Relaxed structures: TaWMo2Se8

In TaWMo2Se8, one Mo atom in 4 was replaced by V, Nb or In. All runs used one cell of 24 atoms, in which the atoms and the lattice relaxed.

TaWMo2Se8 (Imm2), relaxed in rVV10:
{"group": "Imm2", "cell": {"a": 3.393, "b": 26.12, "c": 5.879}, "sites": [["Mo", "4d", 0, 0.25, 0.6665], ["Se", "4d", 0, 0.0663, 0.6647], ["Se", "4d", 0, 0.1859, 0.3332], ["Se", "4d", 0, 0.314, 0.3332], ["Se", "4d", 0, 0.436, 0.6694], ["Ta", "2b", 0, 0.5, 0.3256], ["W", "2a", 0, 0, 0.3404]]}

V substituting for Mo in TaWMo2Se8 (Imm2), 1 in 4, relaxed in r2SCAN+D3(BJ):
24
Lattice="3.3445 0.0012 -5.795 3.3444 -0.0002 5.795 -1.6741 -12.8268 -2.8962" pbc="T T T"
Se 1.67 -11.173 -6.742
Se 1.644 -8.018 -4.81
Se 1.643 -4.808 -4.81
Se -0.024 -11.192 -3.881
Se 3.362 -11.189 -3.882
Mo 3.345 -6.412 -3.854
Se 3.343 -1.653 -3.849
Se 0 -8.017 -1.965
Se 0 -4.809 -1.964
Se 3.346 -8.052 -1.93
Se 3.345 -4.771 -1.93
W 3.343 -0.002 -1.921
Se 1.667 -11.076 -0.955
Mo 1.679 -6.411 -0.968
Mo 5.011 -6.412 -0.967
Se 1.649 -1.639 -0.985
Se 5.038 -1.638 -0.984
Se 1.702 -8.017 0.984
Se 1.701 -4.809 0.985
Ta 1.739 -0.001 1.014
Ta 4.947 0.002 1.013
V 3.345 -6.413 1.933
Se 3.344 -1.748 1.939
W 3.343 -0.001 3.774

V substituting for Mo in TaWMo2Se8 (Imm2), 1 in 4, relaxed in rVV10:
24
Lattice="3.3982 0.0027 -5.886 3.3982 -0.0025 5.886 -1.6995 -12.9496 -2.9374" pbc="T T T"
Se 1.7 -11.22 -6.851
Se 1.669 -8.11 -4.882
Se 1.669 -4.838 -4.881
Se -0.004 -11.286 -3.935
Se 3.401 -11.284 -3.937
Mo 3.398 -6.473 -3.911
Se 3.398 -1.727 -3.918
Se 0 -8.109 -1.992
Se 3.398 -8.146 -1.957
Se 0 -4.838 -1.989
Se 3.398 -4.8 -1.955
W 3.397 -0.001 -2.008
Ta 3.384 -12.949 -1.902
Se 1.697 -11.203 -0.965
Mo 1.705 -6.474 -0.979
Mo 5.091 -6.474 -0.978
Se 1.694 -1.668 -0.998
Se 5.102 -1.665 -0.998
Se 1.729 -8.112 1.004
Se 1.729 -4.84 1.005
Ta 1.712 -0.001 1.035
V 3.398 -6.476 1.967
Se 3.398 -1.745 1.969
W 3.399 -0.002 3.86

Nb substituting for Mo in TaWMo2Se8 (Imm2), 1 in 4, relaxed in r2SCAN+D3(BJ):
24
Lattice="3.3613 -0.0025 -5.8225 3.3612 0.0028 5.8225 -1.6811 -12.8623 -2.9169" pbc="T T T"
Se 1.68 -11.219 -6.782
Se 1.704 -8.084 -4.866
Se 1.704 -4.78 -4.868
Se -0.023 -11.231 -3.908
Se 3.382 -11.232 -3.907
Mo 3.362 -6.431 -3.891
Se 3.361 -1.649 -3.863
Se 0 -8.081 -1.917
Se 3.362 -8.052 -1.942
Se 0 -4.779 -1.918
Se 3.362 -4.807 -1.944
W 3.361 -0.002 -1.928
Se 1.679 -11.118 -0.968
Mo 1.674 -6.429 -0.969
Mo 5.049 -6.429 -0.969
Se 1.659 -1.633 -0.989
Se 5.063 -1.634 -0.989
Se 1.659 -8.08 0.956
Se 1.658 -4.778 0.954
Ta 1.751 -0.001 1.019
Ta 4.971 -0.001 1.019
Nb 3.362 -6.429 1.938
Se 3.361 -1.745 1.951
W 3.361 0.001 3.792

Nb substituting for Mo in TaWMo2Se8 (Imm2), 1 in 4, relaxed in rVV10:
24
Lattice="3.4137 -0.0048 -5.9132 3.4137 0.0049 5.9132 -1.7069 -12.9846 -2.9671" pbc="T T T"
Se 1.707 -11.267 -6.903
Se 1.728 -8.179 -4.94
Se 1.728 -4.811 -4.943
Se -0.004 -11.324 -3.973
Se 3.418 -11.327 -3.973
Mo 3.413 -6.494 -3.952
Se 3.414 -1.726 -3.932
Se 3.414 -8.146 -1.971
Se 3.413 -4.837 -1.974
W 3.412 -0.002 -2.017
Se 0 -8.174 -1.947
Se 0 -4.808 -1.948
Se 1.707 -11.245 -0.989
Mo 1.7 -6.49 -0.983
Mo 5.127 -6.49 -0.983
Se 1.704 -1.664 -1.003
Se 5.124 -1.662 -1.004
Se 1.686 -8.173 0.974
Se 1.685 -4.807 0.97
Ta 1.72 0 1.036
Ta 5.108 -0.001 1.04
Nb 3.414 -6.488 1.969
Se 3.413 -1.739 1.981
W 3.416 0.002 3.88

In substituting for Mo in TaWMo2Se8 (Imm2), 1 in 4, relaxed in r2SCAN+D3(BJ):
24
Lattice="3.4116 0 -5.9185 3.4107 0.0008 5.9179 -1.7066 -12.8246 -2.96" pbc="T T T"
Se 1.702 -11.164 -6.887
W 1.701 -12.822 -4.957
Se 1.805 -8.097 -4.994
Se 1.805 -4.726 -4.991
Se -0.003 -11.202 -3.964
Se 3.41 -11.208 -3.963
Mo 3.411 -6.412 -3.984
Se 3.413 -1.663 -3.921
Se 3.41 -8.006 -1.976
Se 3.41 -4.815 -1.976
Se -0.001 -8.094 -1.868
Se -0.001 -4.723 -1.859
Se 1.706 -11.165 -0.968
Mo 1.672 -6.41 -0.972
Mo 5.148 -6.409 -0.972
Se 1.707 -1.621 -1.006
Se 5.114 -1.619 -1.008
Se 1.609 -8.095 0.925
Se 1.61 -4.729 0.929
Ta 1.705 -0.001 1.018
Ta 5.116 -0.006 1.023
In 3.414 -6.408 1.971
Se 3.409 -1.665 1.994
W 3.413 -0.001 3.922

In substituting for Mo in TaWMo2Se8 (Imm2), 1 in 4, relaxed in rVV10:
24
Lattice="3.4654 0.0018 -6.0144 3.4661 -0.0012 6.0148 -1.7341 -12.9271 -3.0043" pbc="T T T"
Se 1.727 -11.237 -6.995
Se 1.837 -8.183 -5.074
Se 1.842 -4.738 -5.078
W 1.725 -12.921 -5.026
Se -0.004 -11.266 -4.022
Se 3.464 -11.276 -4.02
Mo 3.465 -6.461 -4.043
Se 3.467 -1.69 -3.983
Se 3.467 -8.087 -2.005
Se 3.467 -4.839 -2.004
Se 0 -8.184 -1.889
Se 0.005 -4.736 -1.881
Se 1.733 -11.24 -0.979
Mo 1.699 -6.465 -0.985
Mo 5.236 -6.463 -0.985
Se 1.735 -1.656 -1.022
Se 5.195 -1.653 -1.025
Se 1.624 -8.186 0.939
Se 1.626 -4.741 0.94
Ta 1.733 -0.002 1.027
Ta 5.196 -0.009 1.035
In 3.465 -6.458 2.003
Se 3.462 -1.697 2.027
W 3.47 -0.002 3.992
